Relaxed structures: Sn5SSe4

Hydrostatic pressure was applied to Sn5SSe4. The atoms and the lattice relaxed at each pressure.

Sn5SSe4 (C2/m), relaxed in PBEsol (VASP):
{"group": "C2/m", "cell": {"a": 13.845, "b": 4.18, "c": 10.223, "beta": 119.42}, "sites": [["S", "2c", 0, 0, 0.5], ["Se", "4i", 0.1026, 0.5, 0.9023], ["Se", "4i", 0.1977, 0, 0.303], ["Sn", "2a", 0, 0, 0], ["Sn", "4i", 0.096, 0.5, 0.4039], ["Sn", "4i", 0.1975, 0, 0.7937]]}

Sn5SSe4 (C2/m), relaxed in WC (GPAW):
{"group": "C2/m", "cell": {"a": 13.833, "b": 4.177, "c": 10.214, "beta": 119.42}, "sites": [["S", "2c", 0, 0, 0.5], ["Se", "4i", 0.1027, 0.5, 0.9023], ["Se", "4i", 0.1977, 0, 0.303], ["Sn", "2a", 0, 0, 0], ["Sn", "4i", 0.0959, 0.5, 0.4039], ["Sn", "4i", 0.1975, 0, 0.7937]]}

Sn5SSe4 (C2/m), at 1.5 GPa, relaxed in PBEsol (VASP):
{"group": "C2/m", "cell": {"a": 13.728, "b": 4.148, "c": 10.132, "beta": 119.39}, "sites": [["S", "2c", 0, 0, 0.5], ["Se", "4i", 0.1028, 0.5, 0.9025], ["Se", "4i", 0.1975, 0, 0.3032], ["Sn", "2a", 0, 0, 0], ["Sn", "4i", 0.0956, 0.5, 0.4037], ["Sn", "4i", 0.1976, 0, 0.7935]]}

Sn5SSe4 (C2/m), at 1.5 GPa, relaxed in r2SCAN (VASP):
{"group": "C2/m", "cell": {"a": 13.885, "b": 4.193, "c": 10.256, "beta": 119.44}, "sites": [["S", "2c", 0, 0, 0.5], ["Se", "4i", 0.1026, 0.5, 0.9024], ["Se", "4i", 0.1978, 0, 0.303], ["Sn", "2a", 0, 0, 0], ["Sn", "4i", 0.0964, 0.5, 0.4042], ["Sn", "4i", 0.1976, 0, 0.7943]]}

Sn5SSe4 (C2/m), at 3 GPa, relaxed in PBEsol (VASP):
{"group": "C2/m", "cell": {"a": 13.623, "b": 4.116, "c": 10.056, "beta": 119.39}, "sites": [["S", "2c", 0, 0, 0.5], ["Se", "4i", 0.103, 0.5, 0.9026], ["Se", "4i", 0.1974, 0, 0.3034], ["Sn", "2a", 0, 0, 0], ["Sn", "4i", 0.0954, 0.5, 0.4036], ["Sn", "4i", 0.1976, 0, 0.7932]]}

Sn5SSe4 (C2/m), at 3 GPa, relaxed in r2SCAN (VASP):
{"group": "C2/m", "cell": {"a": 13.772, "b": 4.161, "c": 10.171, "beta": 119.42}, "sites": [["S", "2c", 0, 0, 0.5], ["Se", "4i", 0.1027, 0.5, 0.9025], ["Se", "4i", 0.1977, 0, 0.3031], ["Sn", "2a", 0, 0, 0], ["Sn", "4i", 0.0962, 0.5, 0.404], ["Sn", "4i", 0.1976, 0, 0.7941]]}

Sn5SSe4 (C2/m), at 6 GPa, relaxed in PBEsol (VASP):
{"group": "C2/m", "cell": {"a": 13.44, "b": 4.064, "c": 9.919, "beta": 119.37}, "sites": [["S", "2c", 0, 0, 0.5], ["Se", "4i", 0.1033, 0.5, 0.9029], ["Se", "4i", 0.1971, 0, 0.3037], ["Sn", "2a", 0, 0, 0], ["Sn", "4i", 0.095, 0.5, 0.4035], ["Sn", "4i", 0.1977, 0, 0.7927]]}

Sn5SSe4 (C2/m), at 6 GPa, relaxed in WC (GPAW):
{"group": "C2/m", "cell": {"a": 13.435, "b": 4.062, "c": 9.915, "beta": 119.38}, "sites": [["S", "2c", 0, 0, 0.5], ["Se", "4i", 0.1033, 0.5, 0.9029], ["Se", "4i", 0.1971, 0, 0.3037], ["Sn", "2a", 0, 0, 0], ["Sn", "4i", 0.095, 0.5, 0.4035], ["Sn", "4i", 0.1976, 0, 0.7927]]}

Sn5SSe4 (C2/m), at 6 GPa, relaxed in r2SCAN (VASP):
{"group": "C2/m", "cell": {"a": 13.582, "b": 4.106, "c": 10.025, "beta": 119.39}, "sites": [["S", "2c", 0, 0, 0.5], ["Se", "4i", 0.1029, 0.5, 0.9026], ["Se", "4i", 0.1973, 0, 0.3032], ["Sn", "2a", 0, 0, 0], ["Sn", "4i", 0.0957, 0.5, 0.4039], ["Sn", "4i", 0.1977, 0, 0.7935]]}
